Crystal record: V6CuAg3 (Amm2)

V6CuAg3 was derived from V3Au2 (I4/mmm) by replacing Au by Ag, then replacing 25% of the Ag by Cu in an ordered pattern.

Method
Structure relaxed by r2SCAN in our DFT code. Relaxed separately: PBEsol (our DFT code), the machine-learned potential PET-OMat-S and N12 (VASP).

Computing times, on virtual CPUs of a shared AMD EPYC server
Method | k-points | One run
r2SCAN (our DFT code) | 8×8×8 | 2.6 min on 1 CPU
PBEsol (our DFT code) | 8×8×8 | 2.2 min on 1 CPU
N12 (VASP) | 8×8×8 | not given
PET-OMat-S | n/a | under 1 s on 1 CPU
PBEsol+DMFT (w2dynamics) | 8×8×8 | not given
One run is the wall time to compute the 10-atom cell from scratch, at fixed geometry with those k-points, plus any analysis of its bands, orbitals and charges, which differs between methods. DMFT's k-points and times are for primitive cells, which can have fewer atoms, and one run covers its bands and all the iterations of its loop.

N12 is a nonseparable gradient functional of the Minnesota family, fitted to molecules and solids. The density of states is a broadened average over interpolated bands, and can be 20% or more from the value at the Fermi level itself.

Properties
Property | Method and value
Formation energy (eV/atom) | r2SCAN gives 0.158, PBEsol gives 0.134, PET-OMat-S gives 0.149, N12 gives 0.184
Volume per atom (Å³) | r2SCAN gives 14.29, PBEsol gives 13.96, PET-OMat-S gives 14.68, N12 gives 14.24
Bulk modulus (GPa) | PBEsol gives 164, PET-OMat-S gives 131
Density of states within 0.4 eV of E_F (states/eV per atom) | r2SCAN gives 0.79, PBEsol gives 0.82, N12 gives 0.90
Shear modulus (GPa) | PBEsol gives 52, PET-OMat-S gives 38
Debye temperature from elasticity (K) | PBEsol gives 350, PET-OMat-S gives 302

It has no band gap in r2SCAN, and the states at the Fermi level are mainly V d. Dynamical mean-field theory (PBEsol+DMFT in w2dynamics; U = 4.9 eV and J = 0.64 eV on V d) describes the paramagnet at 600 K. Such results depend on U and J. The paramagnet is a Fermi liquid. It has a mass enhancement of 1.3 and no large unscreened d moment.

Stability
At 0 K, r2SCAN finds no imaginary vibration at the zone centre. In r2SCAN it is unstable against its elements.

Structure
The crystal is orthorhombic (Amm2). Its primitive cell in extended XYZ format, in Å:
10
Lattice="-3.0402 3.0402 0 -3.0419 -3.0419 0 1.5209 1.5209 7.7251" pbc="T T T"
V 0 0 0.04
V -3.041 -0.001 0.014
V 0 0 6.422
V -3.041 -0.001 6.424
V -1.52 1.52 1.373
V -1.521 -1.521 1.374
Cu 0 0 2.913
Ag -3.041 -0.001 2.986
Ag -1.52 1.52 4.675
Ag -1.521 -1.521 4.679